Relaxed structures: CsLuCl4

In CsLuCl4, every Lu atom was replaced by Sc, In or La. Each began in the structure of CsLuCl4, and the atoms and the lattice relaxed within its symmetry.

CsLaCl4 (R-3m), held on the lattice of CsLuCl4, relaxed in PBEsol (VASP):
{"group": "R-3m", "cell": {"a": 4.823, "c": 26.306}, "sites": [["Cl", "6c", 0, 0, 0.1033], ["Cl", "6c", 0, 0, 0.3635], ["Cs", "3b", 0, 0, 0.5], ["La", "3a", 0, 0, 0]]}
